Relaxed structures: SnGeO4

Films of SnGeO4 with (100) faces were cut to different thicknesses. Each has the bulk's composition, and bare surfaces. Indices refer to the conventional cell of the ordered crystal (Pmn21). The in-plane lattice was held at the bulk's, and all atoms relaxed.

The (100) surface of SnGeO4 (Pmn21), 4.6 Å film, relaxed in PBEsol (VASP):
18
Lattice="9.2309 0 0 0 4.5757 0 0 0 16.066" pbc="T T F"
O 4.727 1.679 5.607
O 9.086 0.663 6.315
O 2.451 3.52 6.404
O 7.064 3.656 6.423
Sn 1.178 2.028 6.519
Ge 5.765 2.509 6.593
O 2.422 1.146 8.033
O 6.461 1.495 8.033
O 0.216 2.979 8.033
O 4.75 3.481 8.033
Ge 3.056 4.009 8.033
Sn 7.945 4.538 8.033
Sn 1.178 2.028 9.547
Ge 5.765 2.509 9.474
O 7.064 3.656 9.643
O 2.451 3.52 9.662
O 9.086 0.663 9.751
O 4.727 1.679 10.459

The (100) surface of SnGeO4 (Pmn21), 6.1 Å film, relaxed in PBEsol (VASP):
24
Lattice="9.2309 0 0 0 4.5757 0 0 0 17.5991" pbc="T T F"
O 2.653 3.654 5.791
O 4.876 1.221 5.948
O 0.191 0.982 6.141
O 7.197 3.364 6.341
Sn 1.526 2.324 6.729
Ge 3.802 0.065 6.799
Ge 5.902 2.33 6.973
Sn 8.251 0.096 7.493
O 2.694 1.087 7.741
O 4.713 3.438 7.704
O 6.689 1.194 8.061
O 0.305 3.123 8.124
O 8.925 0.836 9.475
O 2.542 3.482 9.538
O 4.518 1.15 9.895
O 6.537 3.374 9.858
Sn 0.98 2.384 10.106
Ge 3.329 0.043 10.626
Ge 5.429 2.353 10.8
Sn 7.705 0.036 10.87
O 2.034 1.076 11.258
O 9.039 3.269 11.458
O 4.355 3.509 11.651
O 6.578 1.367 11.808

The (100) surface of SnGeO4 (Pmn21), 7.7 Å film, relaxed in PBEsol (VASP):
30
Lattice="9.2309 0 0 0 4.5757 0 0 0 19.1321" pbc="T T F"
O 9.13 0.887 6.225
O 6.857 3.482 6.307
O 4.422 1.068 6.51
Sn 1.314 2.252 6.528
O 2.682 3.701 6.455
Ge 5.632 2.32 6.827
Sn 8.002 4.543 7.847
Ge 3.524 0.04 8.012
O 0.223 3.136 7.97
O 2.175 1.297 8.059
O 6.591 1.442 8.109
O 4.84 3.274 8.157
O 8.941 0.822 9.566
O 4.383 0.954 9.566
Sn 1.175 2.279 9.566
Ge 5.736 2.321 9.566
O 7.101 3.61 9.566
O 2.655 3.766 9.566
O 6.591 1.442 11.023
O 4.84 3.274 10.975
Ge 3.524 0.04 11.12
O 2.175 1.297 11.073
O 0.223 3.136 11.162
Sn 8.002 4.543 11.285
Ge 5.632 2.32 12.305
O 4.422 1.068 12.622
Sn 1.314 2.252 12.605
O 2.682 3.701 12.677
O 6.857 3.482 12.826
O 9.13 0.887 12.907

The (100) surface of SnGeO4 (Pmn21), 9.2 Å film, relaxed in PBEsol (VASP):
36
Lattice="9.2309 0 0 0 4.5757 0 0 0 20.6651" pbc="T T F"
O 9.129 0.901 6.195
O 6.85 3.441 6.315
O 2.669 3.707 6.428
O 4.446 1.055 6.524
Sn 1.299 2.263 6.58
Ge 5.645 2.301 6.935
Sn 7.996 4.536 7.748
Ge 3.53 0.038 7.91
O 0.237 3.152 8.019
O 2.202 1.317 8.083
O 6.587 1.413 8.186
O 4.818 3.272 8.206
O 8.97 0.844 9.437
O 4.385 0.965 9.549
O 7.082 3.596 9.486
O 2.651 3.775 9.504
Sn 1.21 2.277 9.664
Ge 5.714 2.329 9.75
Ge 3.517 0.041 10.915
Sn 8.021 4.564 11.001
O 4.846 3.253 11.116
O 2.149 1.308 11.179
O 6.58 1.487 11.161
O 0.26 3.131 11.228
O 4.413 0.984 12.459
O 2.644 3.7 12.479
O 8.994 0.864 12.646
O 7.029 3.605 12.582
Ge 5.7 2.326 12.755
Sn 1.235 2.248 12.918
Ge 3.586 0.013 13.73
O 4.785 3.343 14.141
Sn 7.932 4.55 14.085
O 6.562 1.419 14.237
O 2.381 1.153 14.35
O 0.102 3.189 14.47
